Relaxed structures: Mg5PdIn

In Mg5PdIn, every In atom was replaced by Al, Zn or Sn. Each began in the structure of Mg5PdIn, and the atoms and the lattice relaxed within its symmetry.

Mg5PdIn (P4/mmm), relaxed in SG4 (VASP):
{"group": "P4/mmm", "cell": {"a": 4.531, "c": 7.147}, "sites": [["In", "1c", 0.5, 0.5, 0], ["Mg", "1a", 0, 0, 0], ["Mg", "4i", 0, 0.5, 0.2946], ["Pd", "1b", 0, 0, 0.5]]}

Mg5PdIn (P4/mmm), relaxed in PBEsol+SOC (VASP):
{"group": "P4/mmm", "cell": {"a": 4.533, "c": 7.125}, "sites": [["In", "1c", 0.5, 0.5, 0], ["Mg", "1a", 0, 0, 0], ["Mg", "4i", 0, 0.5, 0.2943], ["Pd", "1b", 0, 0, 0.5]]}

Mg5PdIn (P4/mmm), relaxed in r2SCAN+SOC (our DFT code):
{"group": "P4/mmm", "cell": {"a": 4.556, "c": 7.119}, "sites": [["In", "1c", 0.5, 0.5, 0], ["Mg", "1a", 0, 0, 0], ["Mg", "4i", 0, 0.5, 0.2935], ["Pd", "1b", 0, 0, 0.5]]}

Mg5PdIn (P4/mmm), relaxed in HISS (our DFT code):
{"group": "P4/mmm", "cell": {"a": 4.547, "c": 7.238}, "sites": [["In", "1c", 0.5, 0.5, 0], ["Mg", "1a", 0, 0, 0], ["Mg", "4i", 0, 0.5, 0.2957], ["Pd", "1b", 0, 0, 0.5]]}

Mg5PdIn (P4/mmm), relaxed in HSE06 (our DFT code):
{"group": "P4/mmm", "cell": {"a": 4.544, "c": 7.244}, "sites": [["In", "1c", 0.5, 0.5, 0], ["Mg", "1a", 0, 0, 0], ["Mg", "4i", 0, 0.5, 0.2965], ["Pd", "1b", 0, 0, 0.5]]}

Mg5PdIn (P4/mmm), relaxed in rev-vdW-DF2 (CP2K):
{"group": "P4/mmm", "cell": {"a": 4.605, "c": 7.282}, "sites": [["In", "1c", 0.5, 0.5, 0], ["Mg", "1a", 0, 0, 0], ["Mg", "4i", 0, 0.5, 0.2973], ["Pd", "1b", 0, 0, 0.5]]}

Mg5PdAl (P4/mmm), relaxed in SG4 (VASP):
{"group": "P4/mmm", "cell": {"a": 4.48, "c": 7.059}, "sites": [["Al", "1c", 0.5, 0.5, 0], ["Mg", "1a", 0, 0, 0], ["Mg", "4i", 0, 0.5, 0.2894], ["Pd", "1b", 0, 0, 0.5]]}

Mg5PdAl (P4/mmm), relaxed in PBEsol+SOC (VASP):
{"group": "P4/mmm", "cell": {"a": 4.482, "c": 7.05}, "sites": [["Al", "1c", 0.5, 0.5, 0], ["Mg", "1a", 0, 0, 0], ["Mg", "4i", 0, 0.5, 0.2893], ["Pd", "1b", 0, 0, 0.5]]}

Mg5PdAl (P4/mmm), relaxed in r2SCAN+SOC (our DFT code):
{"group": "P4/mmm", "cell": {"a": 4.497, "c": 7.045}, "sites": [["Al", "1c", 0.5, 0.5, 0], ["Mg", "1a", 0, 0, 0], ["Mg", "4i", 0, 0.5, 0.2884], ["Pd", "1b", 0, 0, 0.5]]}

Mg5PdAl (P4/mmm), relaxed in HISS (our DFT code):
{"group": "P4/mmm", "cell": {"a": 4.5, "c": 7.115}, "sites": [["Al", "1c", 0.5, 0.5, 0], ["Mg", "1a", 0, 0, 0], ["Mg", "4i", 0, 0.5, 0.2899], ["Pd", "1b", 0, 0, 0.5]]}

Mg5PdAl (P4/mmm), relaxed in rev-vdW-DF2 (CP2K):
{"group": "P4/mmm", "cell": {"a": 4.542, "c": 7.138}, "sites": [["Al", "1c", 0.5, 0.5, 0], ["Mg", "1a", 0, 0, 0], ["Mg", "4i", 0, 0.5, 0.2867], ["Pd", "1b", 0, 0, 0.5]]}

Mg5PdZn (P4/mmm), unstable to distortion according to a learned potential, relaxed in PBEsol (our DFT code):
{"group": "P4/mmm", "cell": {"a": 4.502, "c": 6.84}, "sites": [["Mg", "1a", 0, 0, 0], ["Mg", "4i", 0, 0.5, 0.285], ["Pd", "1b", 0, 0, 0.5], ["Zn", "1c", 0.5, 0.5, 0]]}

Mg5PdZn (P4/mmm), unstable to distortion according to a learned potential, relaxed in SG4 (VASP):
{"group": "P4/mmm", "cell": {"a": 4.503, "c": 6.842}, "sites": [["Mg", "1a", 0, 0, 0], ["Mg", "4i", 0, 0.5, 0.2851], ["Pd", "1b", 0, 0, 0.5], ["Zn", "1c", 0.5, 0.5, 0]]}

Mg5PdZn (P4/mmm), unstable to distortion according to a learned potential, relaxed in PBEsol+SOC (VASP):
{"group": "P4/mmm", "cell": {"a": 4.501, "c": 6.836}, "sites": [["Mg", "1a", 0, 0, 0], ["Mg", "4i", 0, 0.5, 0.2851], ["Pd", "1b", 0, 0, 0.5], ["Zn", "1c", 0.5, 0.5, 0]]}

Mg5PdZn (P4/mmm), unstable to distortion according to a learned potential, relaxed in r2SCAN+SOC (our DFT code):
{"group": "P4/mmm", "cell": {"a": 4.525, "c": 6.811}, "sites": [["Mg", "1a", 0, 0, 0], ["Mg", "4i", 0, 0.5, 0.2834], ["Pd", "1b", 0, 0, 0.5], ["Zn", "1c", 0.5, 0.5, 0]]}

Mg5PdZn (P4/mmm), unstable to distortion according to a learned potential, relaxed in HISS (our DFT code):
{"group": "P4/mmm", "cell": {"a": 4.55, "c": 6.861}, "sites": [["Mg", "1a", 0, 0, 0], ["Mg", "4i", 0, 0.5, 0.2839], ["Pd", "1b", 0, 0, 0.5], ["Zn", "1c", 0.5, 0.5, 0]]}

Mg5PdZn (P4/mmm), unstable to distortion according to a learned potential, relaxed in HSE06 (our DFT code):
{"group": "P4/mmm", "cell": {"a": 4.55, "c": 6.855}, "sites": [["Mg", "1a", 0, 0, 0], ["Mg", "4i", 0, 0.5, 0.2846], ["Pd", "1b", 0, 0, 0.5], ["Zn", "1c", 0.5, 0.5, 0]]}

Mg5PdZn (P4/mmm), unstable to distortion according to a learned potential, relaxed in rev-vdW-DF2 (CP2K):
{"group": "P4/mmm", "cell": {"a": 4.56, "c": 6.993}, "sites": [["Mg", "1a", 0, 0, 0], ["Mg", "4i", 0, 0.5, 0.2865], ["Pd", "1b", 0, 0, 0.5], ["Zn", "1c", 0.5, 0.5, 0]]}

Mg5PdSn (P4/mmm), relaxed in SG4 (VASP):
{"group": "P4/mmm", "cell": {"a": 4.517, "c": 7.187}, "sites": [["Mg", "1a", 0, 0, 0], ["Mg", "4i", 0, 0.5, 0.2974], ["Pd", "1b", 0, 0, 0.5], ["Sn", "1c", 0.5, 0.5, 0]]}

Mg5PdSn (P4/mmm), relaxed in PBEsol+SOC (VASP):
{"group": "P4/mmm", "cell": {"a": 4.523, "c": 7.187}, "sites": [["Mg", "1a", 0, 0, 0], ["Mg", "4i", 0, 0.5, 0.298], ["Pd", "1b", 0, 0, 0.5], ["Sn", "1c", 0.5, 0.5, 0]]}

Mg5PdSn (P4/mmm), relaxed in r2SCAN+SOC (our DFT code):
{"group": "P4/mmm", "cell": {"a": 4.54, "c": 7.171}, "sites": [["Mg", "1a", 0, 0, 0], ["Mg", "4i", 0, 0.5, 0.2971], ["Pd", "1b", 0, 0, 0.5], ["Sn", "1c", 0.5, 0.5, 0]]}

Mg5PdSn (P4/mmm), relaxed in HISS (our DFT code):
{"group": "P4/mmm", "cell": {"a": 4.509, "c": 7.296}, "sites": [["Mg", "1a", 0, 0, 0], ["Mg", "4i", 0, 0.5, 0.2967], ["Pd", "1b", 0, 0, 0.5], ["Sn", "1c", 0.5, 0.5, 0]]}

Mg5PdSn (P4/mmm), relaxed in HSE06 (our DFT code):
{"group": "P4/mmm", "cell": {"a": 4.509, "c": 7.299}, "sites": [["Mg", "1a", 0, 0, 0], ["Mg", "4i", 0, 0.5, 0.2972], ["Pd", "1b", 0, 0, 0.5], ["Sn", "1c", 0.5, 0.5, 0]]}

Mg5PdSn (P4/mmm), relaxed in rev-vdW-DF2 (CP2K):
{"group": "P4/mmm", "cell": {"a": 4.612, "c": 7.288}, "sites": [["Mg", "1a", 0, 0, 0], ["Mg", "4i", 0, 0.5, 0.2982], ["Pd", "1b", 0, 0, 0.5], ["Sn", "1c", 0.5, 0.5, 0]]}

Mg5PdAl (P4/mmm), held on the lattice of Mg5PdIn, relaxed in SG4 (VASP):
{"group": "P4/mmm", "cell": {"a": 4.531, "c": 7.146}, "sites": [["Al", "1c", 0.5, 0.5, 0], ["Mg", "1a", 0, 0, 0], ["Mg", "4i", 0, 0.5, 0.2904], ["Pd", "1b", 0, 0, 0.5]]}

Mg5PdAl (P4/mmm), held on the lattice of Mg5PdIn, relaxed in PBEsol+SOC (VASP):
{"group": "P4/mmm", "cell": {"a": 4.533, "c": 7.124}, "sites": [["Al", "1c", 0.5, 0.5, 0], ["Mg", "1a", 0, 0, 0], ["Mg", "4i", 0, 0.5, 0.2902], ["Pd", "1b", 0, 0, 0.5]]}

Mg5PdAl (P4/mmm), held on the lattice of Mg5PdIn, relaxed in r2SCAN+SOC (our DFT code):
{"group": "P4/mmm", "cell": {"a": 4.556, "c": 7.118}, "sites": [["Al", "1c", 0.5, 0.5, 0], ["Mg", "1a", 0, 0, 0], ["Mg", "4i", 0, 0.5, 0.2893], ["Pd", "1b", 0, 0, 0.5]]}

Mg5PdAl (P4/mmm), held on the lattice of Mg5PdIn, relaxed in HISS (our DFT code):
{"group": "P4/mmm", "cell": {"a": 4.548, "c": 7.236}, "sites": [["Al", "1c", 0.5, 0.5, 0], ["Mg", "1a", 0, 0, 0], ["Mg", "4i", 0, 0.5, 0.2914], ["Pd", "1b", 0, 0, 0.5]]}

Mg5PdAl (P4/mmm), held on the lattice of Mg5PdIn, relaxed in HSE06 (our DFT code):
{"group": "P4/mmm", "cell": {"a": 4.545, "c": 7.243}, "sites": [["Al", "1c", 0.5, 0.5, 0], ["Mg", "1a", 0, 0, 0], ["Mg", "4i", 0, 0.5, 0.2921], ["Pd", "1b", 0, 0, 0.5]]}

Mg5PdAl (P4/mmm), held on the lattice of Mg5PdIn, relaxed in rev-vdW-DF2 (CP2K):
{"group": "P4/mmm", "cell": {"a": 4.606, "c": 7.28}, "sites": [["Al", "1c", 0.5, 0.5, 0], ["Mg", "1a", 0, 0, 0], ["Mg", "4i", 0, 0.5, 0.2892], ["Pd", "1b", 0, 0, 0.5]]}
